Relaxed structures: CaVF5

In CaVF5, one F atom in 20 (site 3 of 3) was replaced by O or Cl. All runs used one cell of 28 atoms, in which the atoms and the lattice relaxed.

CaVF5 (C2/c), spin-polarized, relaxed in HSE06:
{"group": "C2/c", "cell": {"a": 9.05, "b": 6.497, "c": 7.701, "beta": 115.23}, "sites": [["Ca", "4e", 0, 0.4551, 0.75], ["F", "4e", 0, 0.0848, 0.75], ["F", "8f", 0.0103, 0.294, 0.4686], ["F", "8f", 0.2297, 0.0181, 0.118], ["V", "4a", 0, 0, 0]]}

CaVF5 (C2/c), spin-polarized, relaxed in PBEsol:
{"group": "C2/c", "cell": {"a": 8.981, "b": 6.483, "c": 7.573, "beta": 114.87}, "sites": [["Ca", "4e", 0, 0.4556, 0.25], ["F", "4e", 0, 0.0839, 0.25], ["F", "8f", 0.0109, 0.2964, 0.9698], ["F", "8f", 0.2298, 0.0191, 0.6179], ["V", "4a", 0, 0, 0]]}

CaVF5 (C2/c), spin-polarized, relaxed in r2SCAN:
{"group": "C2/c", "cell": {"a": 9.039, "b": 6.456, "c": 7.682, "beta": 115.3}, "sites": [["Ca", "4e", 0, 0.4536, 0.75], ["F", "4e", 0, 0.0866, 0.75], ["F", "8f", 0.0119, 0.2954, 0.4689], ["F", "8f", 0.2301, 0.0199, 0.1191], ["V", "4a", 0, 0, 0]]}

O substituting for F (site 3 of 3) in CaVF5 (C2/c), 1 in 20, spin-polarized, relaxed in HSE06:
28
Lattice="0.0056 -6.4997 -0.0087 -1.2436 3.2417 -6.9428 9.0182 -0.0078 -0.0096" pbc="T T T"
V -1.232 3.232 -6.929
F 3.083 -1.913 -6.754
F 7.586 1.316 -6.735
F 4.967 -0.125 -6.189
F 0.46 -3.376 -6.107
Ca 2.516 -3.54 -5.194
F 6.936 -2.74 -5.205
Ca 6.94 -0.304 -5.213
F 2.465 0.541 -5.211
F 4.522 -3.366 -4.291
F -0.064 -0.129 -4.289
F 1.829 -1.915 -3.689
F 6.306 1.322 -3.711
V 1.63 -0.004 -3.475
V 6.283 -3.254 -3.417
F 1.435 -4.593 -3.262
F 5.915 -1.347 -3.283
O 7.715 -3.166 -2.706
F 3.313 0.121 -2.649
F 5.292 -3.782 -1.798
Ca 5.329 0.283 -1.758
Ca 0.812 -2.964 -1.741
F 0.821 -0.556 -1.73
F 2.804 -3.13 -0.815
F 7.343 0.104 -0.831
F 0.195 -4.597 -0.208
F 4.704 -1.338 -0.232
V 4.504 -3.244 -0.023

O substituting for F (site 3 of 3) in CaVF5 (C2/c), 1 in 20, spin-polarized, relaxed in PBEsol:
28
Lattice="0.0049 -6.4775 -0.01 -1.2621 3.229 -6.8678 8.9597 -0.0069 0.0255" pbc="T T T"
V -1.246 3.221 -6.867
F 3.028 -1.919 -6.658
F 7.514 1.301 -6.643
F 4.916 -0.134 -6.102
F 0.435 -3.37 -6.044
Ca 2.471 -3.525 -5.116
F 6.875 -2.712 -5.134
Ca 6.882 -0.309 -5.133
F 2.43 0.53 -5.125
F 4.472 -3.361 -4.233
F -0.076 -0.132 -4.249
F 1.803 -1.933 -3.632
F 6.252 1.307 -3.644
V 6.219 -3.243 -3.358
V 1.608 -0.004 -3.429
F 1.418 -4.554 -3.231
F 5.854 -1.332 -3.227
O 7.668 -3.149 -2.632
F 3.281 0.12 -2.595
F 5.233 -3.787 -1.748
Ca 0.804 -2.958 -1.731
F 0.815 -0.545 -1.722
Ca 5.286 0.287 -1.71
F 2.778 -3.114 -0.779
F 7.291 0.108 -0.798
F 0.202 -4.571 -0.212
F 4.671 -1.322 -0.195
V 4.47 -3.234 0.007

O substituting for F (site 3 of 3) in CaVF5 (C2/c), 1 in 20, spin-polarized, relaxed in r2SCAN:
28
Lattice="0.0047 -6.4637 -0.009 -1.245 3.2232 -6.9142 9.0043 -0.0064 -0.0047" pbc="T T T"
V -1.233 3.212 -6.899
F 3.061 -1.911 -6.724
F 7.559 1.301 -6.699
F 4.965 -0.141 -6.174
F 0.456 -3.369 -6.069
Ca 2.508 -3.532 -5.173
F 6.92 -2.708 -5.179
Ca 6.928 -0.315 -5.186
F 2.473 0.554 -5.183
F 4.515 -3.356 -4.286
F -0.062 -0.141 -4.282
F 1.842 -1.913 -3.671
F 6.303 1.305 -3.696
V 1.628 -0.005 -3.458
V 6.264 -3.234 -3.401
F 5.882 -1.327 -3.269
F 1.42 -4.559 -3.249
O 7.706 -3.136 -2.67
F 3.306 0.133 -2.622
F 5.263 -3.776 -1.798
Ca 0.807 -2.937 -1.733
F 0.819 -0.57 -1.721
Ca 5.322 0.296 -1.749
F 2.793 -3.099 -0.804
F 7.332 0.116 -0.83
F 0.209 -4.564 -0.206
F 4.71 -1.321 -0.231
V 4.497 -3.225 -0.022

Cl substituting for F (site 3 of 3) in CaVF5 (C2/c), 1 in 20, spin-polarized, relaxed in HSE06:
28
Lattice="-0.0034 -6.4763 -0.0076 -1.3564 3.2294 -6.9906 9.2522 0.0048 0.1003" pbc="T T T"
V 3.413 -0.012 -6.871
F 3.148 -1.92 -6.678
F 7.717 1.318 -6.648
F 5.138 -0.139 -6.156
F 0.231 -3.332 -6.119
F 6.717 -2.708 -5.348
Ca 2.285 -3.534 -5.246
Ca 7.15 -0.319 -5.108
F 2.599 0.549 -5.128
F 0.012 -0.036 -4.317
F 4.273 -3.463 -4.242
F 1.907 -1.894 -3.66
F 6.311 1.318 -3.708
V 5.986 -3.253 -3.561
V 1.697 0.004 -3.427
F 5.804 -1.347 -3.317
F 1.549 -4.564 -3.178
Cl 8.149 -2.953 -2.837
F 3.356 0.091 -2.514
F 5.389 -3.789 -1.718
F 0.894 -0.563 -1.687
Ca 5.436 0.279 -1.693
Ca 1.116 -2.946 -1.569
F 7.563 0.101 -0.925
F 3.019 -3.12 -0.588
F 0.215 -4.577 -0.19
F 4.88 -1.332 -0.143
V 9.168 -0.006 0.059

Cl substituting for F (site 3 of 3) in CaVF5 (C2/c), 1 in 20, spin-polarized, relaxed in PBEsol:
28
Lattice="-0.0189 -6.4552 -0.0171 -1.3649 3.2052 -6.8886 9.1657 0.0273 0.1376" pbc="T T T"
V 3.363 -0.017 -6.755
F 3.114 -1.935 -6.568
F 7.63 1.295 -6.514
F 0.194 -3.335 -6.024
F 5.08 -0.127 -6.046
F 6.615 -2.706 -5.253
Ca 2.246 -3.522 -5.167
Ca 7.062 -0.328 -4.979
F 2.569 0.537 -5.036
F 0.013 -0.057 -4.276
F 4.203 -3.515 -4.152
F 1.894 -1.901 -3.586
F 6.305 1.306 -3.592
V 5.916 -3.23 -3.48
V 1.666 0.002 -3.371
F 5.641 -1.303 -3.29
F 1.461 -4.54 -3.153
Cl 8.037 -2.758 -2.773
F 3.298 0.136 -2.446
F 5.351 -3.761 -1.659
F 0.868 -0.564 -1.667
Ca 5.383 0.279 -1.659
Ca 1.079 -2.952 -1.548
F 7.486 0.094 -0.888
F 2.981 -3.117 -0.574
F 0.179 -4.56 -0.203
F 4.821 -1.302 -0.118
V 9.08 0.004 0.1

Cl substituting for F (site 3 of 3) in CaVF5 (C2/c), 1 in 20, spin-polarized, relaxed in r2SCAN:
28
Lattice="-0.017 -6.4291 -0.0181 -1.3296 3.1916 -6.9271 9.2351 0.0244 0.0763" pbc="T T T"
V 3.448 -0.013 -6.812
F 3.175 -1.917 -6.614
F 7.707 1.285 -6.608
F 5.176 -0.127 -6.103
F 0.21 -3.324 -6.045
F 6.617 -2.686 -5.38
Ca 2.276 -3.525 -5.221
Ca 7.172 -0.357 -5.055
F 2.642 0.56 -5.074
F 0.052 -0.025 -4.329
F 4.242 -3.509 -4.176
F 6.375 1.313 -3.68
V 5.969 -3.224 -3.562
F 1.939 -1.891 -3.633
V 1.712 0.001 -3.398
F 5.709 -1.324 -3.331
F 1.512 -4.522 -3.161
Cl 8.146 -2.765 -2.931
F 3.345 0.124 -2.448
F 5.423 -3.766 -1.706
F 0.905 -0.589 -1.668
Ca 5.43 0.298 -1.696
Ca 1.103 -2.933 -1.556
F 7.558 0.101 -1.005
F 3.023 -3.085 -0.596
F 0.186 -4.552 -0.207
F 4.884 -1.297 -0.149
V 9.128 -0.008 0.028
